Orthorhombic RuCoNi from first principles

The starting structure is that of Ni (Fm-3m), with 1/3 of the Ni replaced by Ru and 1/3 of the Ni replaced by Co in one ordered arrangement.

Method
PBEsol: plane-wave DFT (VASP), gave the structure
MACE-MPA-0: machine-learned potential, relaxed for itself
r2SCAN: meta-GGA DFT (VASP), at the PBEsol geometry

Computing times, on virtual CPUs of a shared Intel Xeon server
Method | k-points | One run
PBEsol (VASP) | 15×11×5 | 2.2 min on 4 CPUs
r2SCAN (VASP) | 15×11×5 | 13 min on 4 CPUs
MACE-MPA-0 | n/a | under 1 s on 1 CPU
One run is the wall time to compute the 6-atom cell from scratch, at fixed geometry with those k-points, plus any analysis of its bands, orbitals and charges, which differs between methods.

The density of states is a broadened average over interpolated bands, and can be 20% or more from the value at the Fermi level itself. Bulk RuCoNi was computed with parallel spins. At its relaxed geometry under PBEsol, the lower of two antiparallel starts ends within 15 meV per magnetic atom, so the true order is left open.

Structure
The crystal is orthorhombic (Pmm2). Its primitive cell in JSON:
{"lattice_angstrom": [[2.573, 0.0, 0.0], [0.0, 3.5579, 0.0], [0.0, 0.0, 7.5254]], "species": ["Co", "Co", "Ni", "Ni", "Ru", "Ru"], "fractional": [[0.0, 0.0, 0.9862], [0.5, 0.5, 0.833], [0.5, 0.5, 0.5123], [0.0, 0.0, 0.6703], [0.5, 0.5, 0.1619], [0.0, 0.0, 0.3363]]}

Properties
Property | PBEsol | MACE-MPA-0 | r2SCAN
Formation energy (eV/atom) | 0.113 | 0.114 | n/a
Spin moment per atom (μB) | 0.60 | n/a | 0.86
Volume per atom (Å³) | 11.48 | 12.15 | n/a
Bulk modulus (GPa) | n/a | 227 | n/a
Density of states at E_F (states/eV per atom) | 1.29 | n/a | 1.02

It has no band gap in PBEsol, and the states at the Fermi level are mainly Co d, Ni d and Ru d.

Stability
At 0 K, MACE-MPA-0 finds no imaginary vibration in a supercell of 48 atoms. In PBEsol it is unstable against its elements.